Orthorhombic FeCo2Pd from first principles

The starting structure is that of Co (P6_3/mmc), with 1/4 of the Co replaced by Fe and 1/4 of the Co replaced by Pd in one ordered arrangement.

How was it computed?
We optimised the atoms and lattice with plane-wave PBEsol in VASP, keeping the symmetry. For comparison we relaxed it with the machine-learned potential MACE-MPA-0.

Computing times, on virtual CPUs of a shared server
Method | k-points | One run
PBEsol (VASP) | 14×9×9 | 2.6 min on 4 CPUs
MACE-MPA-0 | n/a | under 1 s on 1 CPU
One run is the wall time to compute the 4-atom cell from scratch, at fixed geometry with those k-points, plus any analysis of its bands, orbitals and charges, which differs between methods.

The density of states is a broadened average over interpolated bands, and can be 20% or more from the value at the Fermi level itself. The Fermi velocity is from interpolated bands, which at times puts it 10 to 20% too low. Bulk FeCo2Pd was computed with parallel spins. At its relaxed geometry under PBEsol, the lower of two antiparallel starts ends about 75 meV per magnetic atom higher, and no other order was tried.

Where are the atoms?
Orthorhombic, Pmm2 (No. 25), with a = 2.588 Å, b = 4.131 Å, c = 4.403 Å
Fe 1d (1/2, 1/2, 0.820)
Co 1b (0, 1/2, 0.345), 1a (0, 0, 0.666)
Pd 1c (1/2, 0, 0.169)

What is known of its stability?
At 0 K, MACE-MPA-0 finds no imaginary vibration in a supercell of 64 atoms. In PBEsol it is unstable against its elements.

What does the calculation predict?
Property | Method and value
Formation energy (eV/atom) | PBEsol gives 0.082, MACE-MPA-0 gives 0.054
Spin moment per atom (μB) | PBEsol gives 1.58
Volume per atom (Å³) | PBEsol gives 11.77, MACE-MPA-0 gives 12.59
Bulk modulus (GPa) | MACE-MPA-0 gives 164
Density of states at E_F (states/eV per atom) | PBEsol gives 0.94
Mean Fermi velocity (10⁵ m/s) | PBEsol gives 2.6

It has no band gap in PBEsol, and the states at the Fermi level are mainly Co d and Fe d.